Relaxed structures: Pd8Al

In Pd8Al, a fraction x of the Pd atoms was replaced by Ag. Every composition used one cell of 9 atoms with 8 of these sites, and the atoms and the lattice relaxed.

Pd8Al (I4/mmm), relaxed in PBEsol (VASP):
{"group": "I4/mmm", "cell": {"a": 8.197, "c": 3.852}, "sites": [["Al", "2a", 0, 0, 0], ["Pd", "8h", 0.1639, 0.1639, 0.5], ["Pd", "8i", 0, 0.3305, 0]]}

AgPd7Al (Imm2), relaxed in PBEsol (VASP):
{"group": "Imm2", "cell": {"a": 3.86, "b": 8.247, "c": 8.262}, "sites": [["Ag", "2a", 0, 0, 0.6656], ["Al", "2a", 0, 0, 0.0069], ["Pd", "2a", 0, 0, 0.3295], ["Pd", "4d", 0, 0.3287, 0.998], ["Pd", "4d", 0, 0.3363, 0.6643], ["Pd", "4d", 0, 0.3365, 0.3367]]}

Ag5Pd3Al (Imm2), relaxed in PBEsol (VASP):
{"group": "Imm2", "cell": {"a": 3.863, "b": 8.605, "c": 8.437}, "sites": [["Ag", "2a", 0, 0, 0.3351], ["Ag", "4d", 0, 0.3326, 0.3315], ["Ag", "4d", 0, 0.3342, 0.0003], ["Al", "2a", 0, 0, 0.0116], ["Pd", "2a", 0, 0, 0.6785], ["Pd", "4d", 0, 0.341, 0.6556]]}

Ag7PdAl (Imm2), relaxed in PBEsol (VASP):
{"group": "Imm2", "cell": {"a": 4.083, "b": 8.478, "c": 8.405}, "sites": [["Ag", "2a", 0, 0, 0.3321], ["Ag", "4d", 0, 0.3328, 0.0026], ["Ag", "4d", 0, 0.3343, 0.3351], ["Ag", "4d", 0, 0.3351, 0.6647], ["Al", "2a", 0, 0, 0.9858], ["Pd", "2a", 0, 0, 0.6775]]}
